Relaxed structures from a DFT study of interstitial Ti in LiNbO3 (R3c)

They can include metastable forms and reference structures, such as a clean host or a free molecule. Learned potentials proposed many of the starting structures, and made any amorphous part.

A periodic cell (Li16Nb16O48Ti, charge +4), relaxed in r2SCAN:
81
Lattice="-5.1376 -8.8986 0 -10.2753 0 0 -5.1376 -2.9662 -9.2559" pbc="T T T"
Li -5.152 -3.002 -9.171
Li -10.258 -2.992 -8.825
Nb -15.454 -5.987 -8.558
Nb -17.97 -10.443 -8.537
Nb -12.872 -10.415 -8.528
Nb -10.299 -5.969 -8.475
O -9.378 -10.647 -7.701
O -17.306 -8.888 -7.675
O -12.196 -8.88 -7.676
O -14.465 -7.365 -7.661
O -9.324 -7.357 -7.677
O -6.856 -6.177 -7.689
O -12.003 -6.139 -7.706
O -14.758 -4.462 -7.68
O -6.737 -2.895 -7.702
O -14.534 -10.626 -7.597
O -9.613 -4.44 -7.617
O -11.841 -2.886 -7.627
Li -10.302 -9.006 -7.136
Li -15.451 -8.972 -6.982
Li -12.868 -4.455 -6.98
Li -7.697 -4.493 -6.982
Nb -7.701 -7.494 -6.281
Nb -12.976 -7.43 -6.298
Nb -5.152 -3.049 -6.265
Nb -10.263 -2.973 -6.155
O -11.001 -10.368 -5.427
O -8.701 -8.857 -5.369
O -11.205 -7.567 -5.406
O -6.166 -4.385 -5.375
O -13.771 -3.206 -5.357
O -16.131 -10.358 -5.304
O -13.862 -8.804 -5.331
O -16.333 -7.653 -5.343
O -13.57 -5.921 -5.333
O -8.4 -5.945 -5.349
O -11.284 -4.383 -5.316
O -8.614 -3.172 -5.269
Li -5.178 -5.964 -4.657
Li -12.885 -1.553 -4.67
Li -7.709 -1.519 -4.672
Li -10.285 -5.948 -4.629
Nb -10.391 -8.834 -4.212
Nb -15.438 -8.92 -3.952
Nb -7.741 -4.609 -3.979
Nb -12.77 -4.488 -3.977
O -11.917 -9.169 -3.058
O -9.29 -1.411 -3.056
O -6.856 -9.116 -3.029
O -9.672 -7.505 -3.018
O -14.743 -7.372 -3.05
O -11.899 -5.852 -3.017
O -6.713 -5.872 -3.041
O -9.389 -4.739 -3.047
O -4.318 -4.532 -3.027
O -6.893 -3.016 -3.008
O -12.214 -2.949 -3.03
O -4.294 -1.478 -3.001
Li -12.84 -7.475 -2.357
Li -7.777 -7.424 -2.348
Li -10.298 -3.077 -2.345
Ti -5.135 -3.003 -2.262
Li -10.346 -8.956 -1.661
Nb -5.134 -6.084 -1.603
Nb -10.297 -5.984 -1.589
Nb -7.849 -1.514 -1.642
Nb -2.511 -1.445 -1.629
O -5.785 -4.376 -0.833
O -8.737 -2.915 -0.754
O -3.665 -2.876 -0.839
O -6.01 -1.722 -0.843
O -13.54 -8.901 -0.719
O -8.53 -8.915 -0.724
O -11.233 -7.444 -0.737
O -6.156 -7.356 -0.707
O -13.742 -6.175 -0.735
O -8.619 -6.184 -0.732
O -10.985 -4.449 -0.735
O -11.197 -1.696 -0.699
Li -12.885 -4.493 -0.077
Li -7.705 -4.504 -0.091

A periodic cell (Li16Nb16O48Ti, charge +2), relaxed in r2SCAN:
81
Lattice="-5.1376 -8.8986 0 -10.2753 0 0 -5.1376 -2.9662 -9.2559" pbc="T T T"
Li -12.836 -7.406 -9.254
Li -7.742 -7.422 -9.253
Li -10.278 -3.005 -9.248
Nb -17.933 -10.383 -8.579
Nb -12.897 -10.357 -8.568
Nb -15.431 -6.003 -8.575
Nb -10.283 -5.947 -8.436
O -14.566 -10.579 -7.668
O -9.382 -10.482 -7.715
O -17.297 -8.827 -7.66
O -14.416 -7.344 -7.667
O -14.658 -4.465 -7.716
O -6.812 -2.909 -7.721
O -12.176 -8.894 -7.627
O -9.291 -7.317 -7.603
O -11.976 -6.136 -7.614
O -6.795 -6.121 -7.638
O -9.601 -4.397 -7.604
O -11.887 -2.843 -7.633
Li -15.425 -8.918 -6.918
Li -10.299 -8.887 -6.924
Li -12.81 -4.474 -6.934
Li -7.742 -4.506 -6.943
Nb -5.146 -2.979 -6.617
Nb -7.691 -7.478 -6.232
Nb -12.908 -7.429 -6.226
Nb -10.265 -2.94 -6.22
O -8.39 -5.885 -5.352
O -10.95 -10.361 -5.299
O -16.109 -10.324 -5.335
O -13.867 -8.798 -5.334
O -8.695 -8.799 -5.31
O -16.311 -7.617 -5.325
O -11.187 -7.619 -5.34
O -13.558 -5.908 -5.309
O -11.293 -4.335 -5.346
O -6.133 -4.315 -5.298
O -13.789 -3.167 -5.296
O -8.619 -3.135 -5.302
Li -10.292 -5.945 -4.675
Li -17.954 -10.381 -4.645
Li -12.901 -10.357 -4.631
Li -15.435 -6.001 -4.622
Ti -5.16 -2.976 -4.191
Nb -10.327 -8.824 -3.952
Nb -7.764 -4.552 -3.959
Nb -15.426 -8.912 -3.893
Nb -12.766 -4.466 -3.948
O -4.316 -4.478 -3.066
O -6.865 -2.957 -3.058
O -4.273 -1.509 -3.066
O -11.958 -9.092 -3.021
O -6.843 -9.12 -3.034
O -9.584 -7.364 -3.019
O -14.757 -7.345 -3.034
O -11.868 -5.847 -3.021
O -6.735 -5.822 -3.014
O -9.412 -4.636 -3.024
O -12.17 -2.937 -3.018
O -9.269 -1.374 -3.031
Li -7.707 -7.451 -2.301
Li -12.878 -7.431 -2.309
Li -10.271 -2.961 -2.309
Li -5.16 -2.99 -1.804
Nb -10.279 -5.942 -1.609
Nb -5.157 -5.939 -1.587
Nb -7.704 -1.498 -1.594
Nb -2.595 -1.504 -1.593
O -8.424 -8.851 -0.763
O -13.735 -6.113 -0.763
O -8.71 -2.88 -0.769
O -13.522 -8.863 -0.722
O -11.262 -7.314 -0.708
O -6.144 -7.294 -0.722
O -8.602 -6.115 -0.715
O -10.985 -4.416 -0.715
O -5.808 -4.41 -0.656
O -3.591 -2.841 -0.658
O -11.205 -1.701 -0.723
O -6.057 -1.698 -0.654
Li -15.428 -8.921 -0.269

A periodic cell (Li16Nb16O48Ti, charge +3, atomic moments summing to 0.9 μB), relaxed in r2SCAN:
81
Lattice="-5.1376 -8.8986 0 -10.2753 0 0 -5.1376 -2.9662 -9.2559" pbc="T T T"
Li -12.828 -7.394 -9.251
Li -7.757 -7.422 -9.253
Li -10.271 -3.021 -9.247
Nb -17.913 -10.376 -8.593
Nb -12.908 -10.342 -8.583
Nb -15.442 -6.023 -8.588
Nb -10.283 -5.946 -8.419
O -14.557 -10.582 -7.665
O -9.398 -10.489 -7.726
O -17.298 -8.833 -7.662
O -14.421 -7.334 -7.663
O -14.659 -4.447 -7.726
O -6.796 -2.914 -7.724
O -12.181 -8.899 -7.626
O -9.283 -7.315 -7.595
O -11.977 -6.143 -7.602
O -6.788 -6.119 -7.635
O -9.607 -4.393 -7.594
O -11.893 -2.834 -7.631
Li -15.423 -8.918 -6.907
Li -10.298 -8.875 -6.93
Li -12.806 -4.477 -6.937
Li -7.747 -4.504 -6.941
Nb -5.142 -2.978 -6.68
Nb -7.687 -7.484 -6.228
Nb -12.916 -7.432 -6.222
Nb -10.261 -2.931 -6.219
O -10.925 -10.405 -5.296
O -16.111 -10.321 -5.336
O -13.868 -8.801 -5.335
O -8.694 -8.798 -5.306
O -16.309 -7.618 -5.327
O -11.187 -7.639 -5.338
O -13.557 -5.911 -5.302
O -8.373 -5.876 -5.349
O -11.309 -4.326 -5.345
O -6.11 -4.271 -5.294
O -13.833 -3.17 -5.298
O -8.623 -3.136 -5.296
Li -10.291 -5.945 -4.699
Li -17.955 -10.386 -4.646
Li -12.893 -10.361 -4.637
Li -15.438 -5.993 -4.63
Ti -5.16 -2.98 -4.129
Nb -10.326 -8.809 -3.951
Nb -7.785 -4.557 -3.957
Nb -12.751 -4.477 -3.951
Nb -15.425 -8.912 -3.891
O -4.318 -4.461 -3.067
O -6.85 -2.966 -3.061
O -4.287 -1.517 -3.067
O -11.947 -9.101 -3.024
O -6.843 -9.132 -3.035
O -9.577 -7.358 -3.016
O -14.766 -7.341 -3.034
O -11.866 -5.854 -3.017
O -6.736 -5.81 -3.015
O -9.424 -4.631 -3.024
O -12.185 -2.942 -3.017
O -9.261 -1.372 -3.03
Li -7.694 -7.459 -2.312
Li -12.89 -7.439 -2.322
Li -10.275 -2.948 -2.317
Li -5.158 -2.987 -1.76
Nb -10.284 -5.944 -1.612
Nb -5.157 -5.94 -1.582
Nb -7.707 -1.496 -1.586
Nb -2.589 -1.508 -1.584
O -8.422 -8.849 -0.766
O -13.733 -6.117 -0.765
O -8.712 -2.882 -0.77
O -13.516 -8.858 -0.722
O -11.258 -7.32 -0.709
O -6.15 -7.293 -0.721
O -8.609 -6.108 -0.708
O -10.989 -4.419 -0.711
O -11.198 -1.7 -0.722
O -5.803 -4.414 -0.644
O -3.59 -2.834 -0.648
O -6.064 -1.704 -0.643
Li -15.426 -8.918 -0.334

A periodic cell (Li16Nb16O48Ti, charge +3, atomic moments summing to 0.9 μB), relaxed in r2SCAN:
81
Lattice="-5.1376 -8.8986 0 -10.2753 0 0 -5.1376 -2.9662 -9.2559" pbc="T T T"
Li -15.422 -11.845 -9.232
Nb -17.902 -10.374 -8.853
Nb -12.904 -10.431 -8.583
Nb -15.407 -5.955 -8.621
Nb -10.391 -5.835 -8.607
O -14.423 -7.311 -7.658
O -11.999 -6.114 -7.669
O -6.856 -6.08 -7.673
O -9.673 -4.361 -7.658
O -6.726 -2.805 -7.652
O -14.533 -10.528 -7.643
O -9.414 -10.387 -7.614
O -17.406 -8.843 -7.648
O -12.046 -8.849 -7.635
O -9.448 -7.372 -7.624
O -14.749 -4.353 -7.639
O -11.933 -2.736 -7.63
Li -15.475 -8.907 -6.997
Li -12.83 -4.414 -6.968
Li -7.776 -4.407 -6.963
Ti -10.289 -8.899 -6.86
Li -17.985 -10.305 -6.291
Nb -7.621 -7.314 -6.329
Nb -5.12 -3.074 -6.267
Nb -12.983 -7.376 -6.224
Nb -10.317 -2.948 -6.214
O -10.939 -10.249 -5.454
O -13.887 -8.779 -5.355
O -8.789 -8.785 -5.439
O -11.179 -7.651 -5.442
O -8.424 -5.84 -5.362
O -11.309 -4.312 -5.352
O -8.634 -3.114 -5.362
O -16.244 -10.313 -5.348
O -16.338 -7.587 -5.335
O -13.557 -5.847 -5.331
O -6.134 -4.3 -5.305
O -13.718 -3.016 -5.349
Li -12.846 -10.37 -4.698
Li -10.315 -5.942 -4.713
Li -5.155 -5.922 -4.543
Li -2.59 -1.516 -4.192
Nb -7.753 -4.461 -3.965
Nb -15.476 -8.893 -3.904
Nb -10.273 -8.895 -3.857
Nb -12.851 -4.432 -3.895
O -11.983 -9.035 -3.062
O -14.791 -7.348 -3.059
O -4.269 -4.616 -3.073
O -6.858 -9.091 -2.994
O -9.589 -7.344 -3.043
O -11.865 -5.79 -3.038
O -6.748 -5.789 -3.038
O -9.42 -4.567 -3.024
O -12.203 -2.892 -2.962
O -7.073 -2.88 -3.041
O -9.33 -1.357 -3.038
O -4.173 -1.366 -2.98
Li -12.906 -7.379 -2.49
Li -5.184 -2.998 -2.37
Li -7.698 -7.417 -2.326
Li -10.316 -2.929 -2.336
Nb -10.202 -5.852 -1.675
Nb -7.742 -1.498 -1.701
Nb -5.205 -5.906 -1.628
Nb -2.593 -1.513 -1.514
O -13.573 -8.821 -0.762
O -13.762 -6.071 -0.783
O -8.428 -8.827 -0.676
O -11.21 -7.254 -0.712
O -6.149 -7.273 -0.718
O -8.583 -6.083 -0.708
O -10.964 -4.369 -0.693
O -5.849 -4.354 -0.745
O -8.726 -2.79 -0.688
O -11.188 -1.633 -0.677
O -6.068 -1.634 -0.711
O -3.567 -2.858 -0.632
Li -5.168 -8.88 -0.042
Li -12.846 -4.466 -0.04
Li -7.702 -4.42 -0.035

A periodic cell (Li38Nb38O114Ti, charge +4), relaxed in r2SCAN:
191
Lattice="7.7065 10.3818 4.6279 12.8441 -1.4831 -4.6279 -5.1376 11.8649 -4.6279" pbc="T T T"
Li 7.723 10.38 -9.217
O 8.386 8.956 -7.674
O 6.14 10.508 -7.68
O 8.612 11.701 -7.674
Li 10.246 8.865 -6.973
Li 5.148 8.893 -6.941
Li 7.678 13.341 -6.915
Nb 10.303 14.722 -6.265
Nb 10.289 5.914 -6.221
Nb 2.57 10.391 -6.163
Nb 7.69 10.372 -6.243
O 9.644 16.445 -5.486
O 12.157 3.001 -5.354
O 9.285 4.554 -5.356
O 6.825 5.738 -5.355
O 4.474 7.471 -5.368
O 9.605 7.461 -5.356
O 6.727 9.015 -5.357
O 11.868 9.028 -5.365
O -0.896 10.198 -5.357
O 9.396 10.191 -5.361
O 7.044 11.919 -5.355
O 12.141 11.935 -5.374
O 6.827 14.631 -5.368
O 11.952 14.668 -5.365
O 11.97 5.747 -5.336
O 1.583 9.011 -5.338
O 4.258 10.208 -5.337
O 1.878 11.93 -5.329
O 4.146 13.473 -5.341
O 9.302 13.465 -5.338
Li 12.835 7.407 -4.691
Li -0.003 11.869 -4.664
Li 7.721 16.298 -4.66
Li 12.853 16.333 -4.655
Li 10.236 2.942 -4.627
Li 2.581 7.403 -4.643
Li 7.712 7.396 -4.64
Li 5.142 11.861 -4.624
Li 10.269 11.859 -4.584
Nb 12.806 4.346 -3.993
Nb 10.266 8.928 -3.972
Nb -2.609 13.367 -3.985
Nb 10.273 0.012 -3.918
Nb 7.716 4.447 -3.91
Nb -0.009 8.881 -3.917
Nb 5.153 8.888 -3.918
Nb 7.694 13.346 -3.904
Nb 2.567 13.365 -3.905
Nb 12.858 13.351 -3.915
Nb 10.282 17.795 -3.869
Nb 15.426 17.768 -3.895
O 10.957 1.538 -3.051
O 3.576 3.09 -3.053
O 13.845 3.08 -3.052
O 3.258 5.991 -3.065
O 0.991 7.52 -3.062
O 11.314 7.511 -3.091
O 3.466 8.704 -3.071
O 0.663 10.444 -3.058
O -1.6 11.994 -3.065
O 13.846 11.977 -3.051
O 0.875 13.187 -3.06
O -1.877 14.936 -3.078
O 8.398 14.898 -3.067
O 11.266 16.426 -3.068
O 8.594 17.631 -3.076
O 13.725 17.611 -3.064
O 8.619 -0.186 -3.005
O 5.839 1.541 -3.039
O 8.721 3.085 -3.042
O 6.039 4.272 -3.037
O 11.196 4.281 -3.033
O 13.687 5.941 -3.038
O 8.4 5.988 -3.042
O 6.154 7.53 -3.045
O -1.686 8.698 -3.043
O 8.62 8.719 -3.042
O 13.801 8.704 -3.05
O 16.061 10.317 -3.017
O 5.826 10.439 -3.048
O 10.967 10.418 -3.044
O 3.555 11.992 -3.038
O 8.71 11.989 -3.04
O 16.31 13.118 -3.046
O 6.024 13.169 -3.03
O 11.177 13.152 -3.041
O 3.247 14.908 -3.035
O 13.537 14.881 -3.043
O 6.13 16.433 -3.046
O 16.408 16.419 -3.025
O 0.97 16.453 -3.032
O 3.461 17.615 -3.05
O 10.962 19.337 -3.033
Li 2.556 10.358 -2.533
Li 0.019 5.922 -2.355
Li 5.144 5.938 -2.367
Li 7.717 1.487 -2.303
Li 10.26 5.906 -2.319
Ti 15.438 5.948 -2.276
Li 7.707 10.398 -2.331
Li 12.854 10.396 -2.335
Li 0.028 14.842 -2.318
Li 5.133 14.836 -2.307
Li 10.279 14.823 -2.309
Li 15.428 14.817 -2.299
Li 7.705 19.293 -2.314
Nb -0.013 2.917 -1.651
Nb 2.582 7.378 -1.651
Nb 12.717 7.442 -1.661
Li 15.383 8.905 -1.688
Nb -0.116 11.902 -1.7
Nb 5.147 2.981 -1.603
Nb 10.272 2.956 -1.591
Nb 7.75 7.442 -1.638
Nb 5.147 11.87 -1.621
Nb 10.295 11.868 -1.609
Nb 15.41 11.872 -1.609
Nb 2.581 16.326 -1.596
Nb 7.702 16.307 -1.609
Nb 12.865 16.307 -1.601
Nb 5.149 20.75 -1.604
O 16.918 6.065 -0.861
O 14.573 7.228 -0.867
O 1.583 6.041 -0.753
O 1.857 8.953 -0.794
O 19.543 10.473 -0.751
O 1.666 11.771 -0.791
O 1.892 0.073 -0.734
O 4.146 1.619 -0.738
O 1.667 2.791 -0.744
O 6.82 2.798 -0.726
O 4.449 4.523 -0.715
O 9.611 4.513 -0.734
O 11.874 6.04 -0.742
O 6.734 6.055 -0.723
O 4.247 7.247 -0.749
O 9.403 7.239 -0.744
O 7.032 8.95 -0.734
O 12.16 8.939 -0.718
O 17.184 8.922 -0.738
O 14.476 10.408 -0.745
O 4.16 10.462 -0.74
O 9.281 10.498 -0.722
O 6.81 11.682 -0.733
O 11.976 11.66 -0.739
O 17.091 11.659 -0.745
O 4.451 13.389 -0.722
O 9.601 13.391 -0.729
O 14.726 13.375 -0.712
O 6.708 14.948 -0.735
O 1.561 14.973 -0.736
O 11.85 14.952 -0.745
O 4.242 16.137 -0.71
O 9.38 16.125 -0.746
O 1.895 17.884 -0.743
O 7.027 17.855 -0.744
O 4.137 19.412 -0.722
O 1.671 20.615 -0.702
Li 2.568 4.453 -0.056
Li 5.148 8.892 -0.055
Li 7.75 4.432 0
Li 10.279 8.899 0.039
Li 2.571 13.433 -0.013
Li 7.707 13.35 -0.018
Li 12.836 13.355 0.009
Li 5.149 17.801 0.008
Li 15.439 8.932 0.406
Nb 2.469 10.5 0.404
Nb 5.25 5.943 0.623
Nb 10.277 5.923 0.714
Nb 7.738 10.37 0.669
Nb 12.863 10.396 0.723
Nb 5.149 14.832 0.701
Nb 10.276 14.819 0.696
O 3.422 5.909 1.579
O 5.808 7.485 1.582
O 10.948 7.479 1.583
O 3.428 8.944 1.61
O 8.685 9.023 1.589
O 13.859 9.023 1.603
O 5.994 10.195 1.56
O 11.189 10.195 1.583
O 8.389 11.907 1.583
O 6.139 13.458 1.575
O 8.601 14.633 1.579
O 5.826 16.355 1.599
Li 7.731 7.393 2.333
Li 5.109 11.897 2.264
Li 10.303 11.86 2.288
Nb 5.24 8.985 2.979

A periodic cell (Li38Nb38O114Ti, charge +2), relaxed in r2SCAN:
191
Lattice="7.7065 10.3818 4.6279 12.8441 -1.4831 -4.6279 -5.1376 11.8649 -4.6279" pbc="T T T"
Li 7.709 10.378 -9.235
O 8.39 8.96 -7.678
O 6.137 10.508 -7.677
O 8.612 11.698 -7.666
Li 5.152 8.9 -6.946
Li 10.263 8.898 -6.936
Li 7.694 13.345 -6.922
Nb 10.278 5.923 -6.232
Nb 2.574 10.402 -6.222
Nb 7.727 10.401 -6.248
Nb 10.267 14.823 -6.232
O 12.162 3.022 -5.361
O 11.959 5.753 -5.352
O 4.472 7.473 -5.367
O 9.6 7.47 -5.352
O 1.57 9.032 -5.367
O 6.729 9.021 -5.365
O 11.851 9.025 -5.364
O -0.899 10.215 -5.365
O 4.26 10.223 -5.371
O 9.391 10.197 -5.355
O 7.037 11.927 -5.362
O 12.154 11.927 -5.363
O 9.3 13.481 -5.35
O 6.821 14.642 -5.364
O 11.955 14.664 -5.382
O 9.288 4.565 -5.35
O 6.83 5.75 -5.349
O 1.883 11.937 -5.349
O 4.143 13.463 -5.348
O 9.61 16.366 -5.324
O 11.848 17.934 -5.324
Li 2.57 7.416 -4.9
Li 12.801 7.437 -4.666
Li 10.248 2.945 -4.622
Li 7.724 7.404 -4.635
Li 0.003 11.886 -4.635
Li 5.144 11.874 -4.619
Li 10.273 11.865 -4.607
Li 7.715 16.311 -4.624
Li 12.847 16.321 -4.625
Nb 12.791 4.372 -3.963
Nb -0.057 8.944 -3.962
Nb 5.205 8.925 -3.962
Nb 10.266 -0.003 -3.919
Nb 7.713 4.444 -3.912
Nb 10.29 8.884 -3.932
Nb -2.563 13.366 -3.932
Nb 2.57 13.355 -3.912
Nb 7.698 13.352 -3.906
Nb 12.848 13.356 -3.919
Nb 15.415 17.786 -3.905
Nb 10.277 17.796 -3.841
O 10.956 1.542 -3.053
O 3.329 5.93 -3.098
O 13.694 5.949 -3.091
O 0.903 7.501 -3.098
O 11.309 7.514 -3.075
O -1.705 8.729 -3.051
O 3.476 8.816 -3.099
O 5.844 10.46 -3.051
O 8.704 11.985 -3.05
O 13.843 11.987 -3.054
O -1.885 14.934 -3.075
O 3.462 17.613 -3.053
O 8.592 -0.177 -3.05
O 5.832 1.541 -3.034
O 3.57 3.059 -3.049
O 8.708 3.084 -3.04
O 13.829 3.083 -3.037
O 6.037 4.266 -3.034
O 11.164 4.282 -3.03
O 8.392 5.993 -3.037
O 6.121 7.545 -3.035
O 8.608 8.714 -3.043
O 13.738 8.73 -3.037
O 0.683 10.426 -3.035
O 10.964 10.422 -3.038
O 16.112 10.437 -3.029
O -1.574 11.995 -3.044
O 3.564 11.993 -3.036
O 0.89 13.169 -3.038
O 6.026 13.177 -3.035
O 11.172 13.161 -3.049
O 16.299 13.165 -3.04
O 3.253 14.896 -3.039
O 8.386 14.891 -3.044
O 13.535 14.894 -3.05
O 0.986 16.424 -3.03
O 6.134 16.428 -3.049
O 11.264 16.421 -3.013
O 16.403 16.426 -3.035
O 8.591 17.63 -3.013
O 13.738 17.613 -3.044
O 10.975 19.34 -3.013
Li 7.711 1.488 -2.3
Li -0.035 5.903 -2.333
Li 5.18 5.915 -2.33
Li 10.284 5.933 -2.299
Li 2.566 10.425 -2.328
Li 7.714 10.394 -2.309
Li 12.85 10.394 -2.293
Li -0.002 14.836 -2.3
Li 5.134 14.831 -2.3
Li 10.272 14.819 -2.317
Li 15.417 14.826 -2.3
Li 7.7 19.29 -2.318
Nb 2.569 7.415 -2.009
Li 15.411 5.929 -1.837
Nb 0 2.927 -1.63
Nb 5.147 2.971 -1.604
Nb 10.273 2.953 -1.594
Nb 7.74 7.432 -1.629
Nb 12.845 7.428 -1.604
Nb 17.994 7.408 -1.604
Nb 10.284 11.838 -1.62
Nb -0.03 11.884 -1.629
Nb 5.131 11.869 -1.605
Nb 15.406 11.873 -1.594
Nb 2.582 16.316 -1.594
Nb 7.688 16.306 -1.593
Nb 12.862 16.299 -1.594
Nb 5.112 20.769 -1.621
O 11.862 6.046 -0.754
O 17.289 8.951 -0.754
O 1.889 0.067 -0.728
O 4.146 1.611 -0.724
O 1.673 2.783 -0.736
O 6.818 2.795 -0.722
O 4.454 4.513 -0.724
O 9.601 4.506 -0.732
O 1.605 6.075 -0.692
O 6.717 6.054 -0.732
O 4.214 7.249 -0.692
O 9.392 7.242 -0.735
O 14.51 7.225 -0.696
O 1.892 8.922 -0.692
O 12.165 8.936 -0.722
O 7.03 8.955 -0.737
O 4.141 10.498 -0.726
O 9.275 10.5 -0.727
O 14.41 10.501 -0.736
O 19.558 10.493 -0.736
O 1.676 11.688 -0.733
O 6.809 11.683 -0.725
O 11.951 11.674 -0.734
O 17.086 11.68 -0.732
O 4.449 13.404 -0.723
O 9.588 13.393 -0.736
O 14.728 13.41 -0.72
O 6.704 14.941 -0.721
O 11.863 14.93 -0.742
O 1.574 14.958 -0.733
O 4.253 16.136 -0.72
O 9.377 16.124 -0.738
O 1.892 17.865 -0.736
O 7 17.857 -0.743
O 4.136 19.41 -0.734
O 1.659 20.592 -0.722
Li 2.575 4.401 -0.036
Li 7.741 4.435 0.006
Li 5.176 8.927 -0.041
Li 10.279 8.902 0.021
Li 15.408 8.896 0.004
Li 7.689 13.34 -0.007
Li 12.851 13.339 0.011
Li 2.566 13.384 0.005
Li 5.128 17.797 0.011
Ti 2.571 7.415 0.41
Nb 5.232 5.923 0.666
Nb 10.283 5.924 0.709
Nb 7.687 10.376 0.695
Nb 12.854 10.388 0.722
Nb 2.531 10.467 0.666
Nb 5.131 14.827 0.716
Nb 10.265 14.759 0.666
O 3.415 5.916 1.537
O 3.447 8.897 1.535
O 5.832 7.467 1.592
O 10.952 7.474 1.579
O 8.684 9.024 1.59
O 13.843 9.022 1.584
O 5.992 10.181 1.554
O 11.166 10.2 1.577
O 8.382 11.919 1.583
O 6.133 13.465 1.59
O 8.612 14.657 1.592
O 5.815 16.368 1.594
Li 7.717 7.405 2.334
Li 5.137 11.859 2.329
Li 10.285 11.853 2.318

A periodic cell (Li16Nb16O48Ti, charge +4), relaxed in HSE06:
81
Lattice="-5.1376 -8.8986 0 -10.2753 0 0 -5.1376 -2.9662 -9.2559" pbc="T T T"
Li -5.154 -3.001 -9.198
Li -10.256 -2.985 -8.837
Nb -17.97 -10.444 -8.532
Nb -12.872 -10.412 -8.52
Nb -15.458 -5.986 -8.547
Nb -10.297 -5.971 -8.471
O -9.339 -10.681 -7.699
O -17.362 -8.91 -7.66
O -12.245 -8.899 -7.668
O -9.312 -7.305 -7.668
O -11.957 -6.177 -7.693
O -6.81 -6.217 -7.674
O -14.813 -4.477 -7.676
O -6.727 -2.84 -7.698
O -14.496 -10.66 -7.592
O -14.452 -7.306 -7.648
O -9.659 -4.46 -7.615
O -11.833 -2.835 -7.623
Li -10.303 -9.004 -7.161
Li -15.452 -8.97 -7.008
Li -12.868 -4.456 -7.008
Li -7.695 -4.493 -7.008
Nb -7.706 -7.494 -6.263
Nb -12.985 -7.423 -6.286
Nb -5.153 -3.047 -6.254
Nb -10.26 -2.975 -6.155
O -10.95 -10.382 -5.419
O -8.716 -8.803 -5.358
O -11.244 -7.616 -5.389
O -6.176 -4.333 -5.375
O -13.81 -3.236 -5.36
O -16.071 -10.376 -5.296
O -13.879 -8.75 -5.329
O -16.378 -7.696 -5.331
O -8.344 -5.957 -5.34
O -13.522 -5.94 -5.33
O -11.305 -4.323 -5.307
O -8.66 -3.209 -5.264
Li -5.177 -5.961 -4.687
Li -10.286 -5.942 -4.659
Li -12.884 -1.55 -4.704
Li -7.712 -1.523 -4.702
Nb -10.406 -8.839 -4.2
Nb -7.729 -4.61 -3.971
Nb -12.774 -4.471 -3.966
Nb -15.437 -8.922 -3.944
O -11.887 -9.188 -3.06
O -6.813 -9.165 -3.021
O -9.712 -7.532 -3.019
O -14.799 -7.39 -3.043
O -11.891 -5.79 -3.018
O -6.71 -5.833 -3.045
O -9.338 -4.772 -3.039
O -4.294 -4.535 -3.014
O -12.246 -2.963 -3.033
O -6.909 -3.036 -2.995
O -4.3 -1.47 -2.981
O -9.269 -1.356 -3.049
Li -12.838 -7.461 -2.382
Li -7.775 -7.432 -2.374
Li -10.291 -3.078 -2.361
Ti -5.136 -3.002 -2.264
Li -10.345 -8.951 -1.681
Nb -5.132 -6.077 -1.608
Nb -10.291 -5.988 -1.587
Nb -7.843 -1.512 -1.643
Nb -2.525 -1.45 -1.628
O -5.744 -4.385 -0.835
O -3.682 -2.845 -0.841
O -6.035 -1.76 -0.848
O -13.483 -8.928 -0.713
O -8.479 -8.931 -0.73
O -11.242 -7.389 -0.736
O -6.163 -7.288 -0.701
O -13.786 -6.212 -0.731
O -8.66 -6.217 -0.724
O -10.928 -4.475 -0.724
O -8.748 -2.854 -0.747
O -11.258 -1.738 -0.687
Li -12.877 -4.501 -0.093
Li -7.711 -4.499 -0.109

A periodic cell (Li16Nb16O48Ti, charge +2), relaxed in HSE06:
81
Lattice="-5.1376 -8.8986 0 -10.2753 0 0 -5.1376 -2.9662 -9.2559" pbc="T T T"
Nb -17.943 -10.379 -8.562
Nb -12.893 -10.364 -8.556
Nb -15.429 -5.995 -8.56
Nb -10.284 -5.946 -8.443
O -14.518 -10.619 -7.657
O -9.353 -10.531 -7.711
O -17.351 -8.849 -7.652
O -14.407 -7.281 -7.655
O -14.715 -4.469 -7.705
O -6.789 -2.856 -7.709
O -12.226 -8.911 -7.631
O -9.278 -7.26 -7.602
O -11.93 -6.175 -7.609
O -6.755 -6.153 -7.64
O -9.656 -4.418 -7.601
O -11.88 -2.789 -7.635
Li -10.296 -8.882 -6.955
Li -12.81 -4.475 -6.962
Li -7.743 -4.502 -6.967
Li -15.423 -8.918 -6.943
Nb -5.15 -2.98 -6.578
Nb -7.697 -7.469 -6.219
Nb -12.901 -7.428 -6.216
Nb -10.266 -2.943 -6.214
O -10.915 -10.371 -5.301
O -16.058 -10.343 -5.333
O -13.874 -8.745 -5.332
O -8.706 -8.737 -5.313
O -16.354 -7.652 -5.322
O -11.221 -7.656 -5.327
O -13.498 -5.928 -5.311
O -8.34 -5.897 -5.337
O -11.308 -4.288 -5.337
O -6.143 -4.281 -5.295
O -13.809 -3.191 -5.293
O -8.669 -3.178 -5.303
Li -17.947 -10.367 -4.667
Li -12.909 -10.363 -4.658
Li -15.425 -6.007 -4.652
Li -10.289 -5.944 -4.695
Ti -5.156 -2.979 -4.199
Nb -15.425 -8.913 -3.889
Nb -10.337 -8.835 -3.937
Nb -12.765 -4.457 -3.934
Nb -7.758 -4.549 -3.938
O -4.281 -4.511 -3.08
O -6.908 -2.975 -3.075
O -4.264 -1.465 -3.079
O -6.799 -9.159 -3.031
O -11.923 -9.116 -3.014
O -14.809 -7.367 -3.03
O -9.64 -7.39 -3.009
O -11.86 -5.789 -3.01
O -6.734 -5.784 -3.008
O -9.366 -4.673 -3.014
O -12.206 -2.956 -3.01
O -9.259 -1.322 -3.028
Li -7.709 -7.462 -2.32
Li -12.886 -7.424 -2.328
Li -10.262 -2.959 -2.324
Li -5.157 -2.988 -1.813
Nb -10.286 -5.946 -1.591
Nb -5.16 -5.94 -1.584
Nb -7.706 -1.493 -1.587
Nb -2.588 -1.508 -1.586
O -8.372 -8.875 -0.76
O -13.784 -6.147 -0.754
O -8.717 -2.823 -0.762
O -13.477 -8.882 -0.72
O -11.285 -7.258 -0.704
O -6.155 -7.245 -0.72
O -8.654 -6.159 -0.699
O -10.922 -4.431 -0.704
O -5.767 -4.428 -0.66
O -3.597 -2.795 -0.662
O -11.241 -1.724 -0.716
O -6.097 -1.727 -0.654
Li -15.426 -8.915 -0.279
Li -2.601 -4.457 -0.024
Li -7.701 -4.441 -0.023
Li -5.141 -0.035 -0.018
